Trigonal Zr4In2CN from first principles

Zr4In2CN was modelled from Ti4In2CN (P-3m1; itself made from Ti2AlN by substitution) by replacing Ti by Zr.

The geometry is from PBEsol (VASP, 520 eV cutoff) under symmetry constraints. Values from the machine-learned potential PET-OMat-S follow a separate relaxation.

Computing times, on virtual CPUs of a shared server
Method | k-points | One run
PBEsol (VASP) | 14×14×3 | 3.2 min on 2 CPUs
r2SCAN (VASP) | 14×14×3 | 7.5 min on 4 CPUs
PET-OMat-S | n/a | under 1 s on 1 CPU
One run is the wall time to compute the 8-atom cell from scratch, at fixed geometry with those k-points, plus any analysis of its bands, orbitals and charges, which differs between methods.

The density of states is a broadened average over interpolated bands, and can be 20% or more from the value at the Fermi level itself. The formation energy's elemental references include diamond-cubic C.

data_Zr4In2CN
_symmetry_space_group_name_H-M 'P-3m1'
_symmetry_Int_Tables_number 164
_cell_length_a 3.313
_cell_length_b 3.313
_cell_length_c 14.741
_cell_angle_alpha 90
_cell_angle_beta 90
_cell_angle_gamma 120
loop_
_atom_site_label
_atom_site_fract_x
_atom_site_fract_y
_atom_site_fract_z
C1 0 0 0.5
N1 0 0 0
Zr1 0.6667 0.3333 0.0813
Zr2 0.6667 0.3333 0.4162
In1 0.3333 0.6667 0.2478

At 0 K, PET-OMat-S finds no imaginary vibration in a supercell of 32 atoms.

Property | Method and value
Formation energy (eV/atom) | PBEsol gives −1.016, PET-OMat-S gives −0.934
Volume per atom (Å³) | PBEsol gives 17.52, PET-OMat-S gives 18.09
Bulk modulus (GPa) | PET-OMat-S gives 115
Density of states at E_F (states/eV per atom) | PBEsol gives 0.35

It has no band gap in PBEsol, and the states at the Fermi level are mainly Zr d.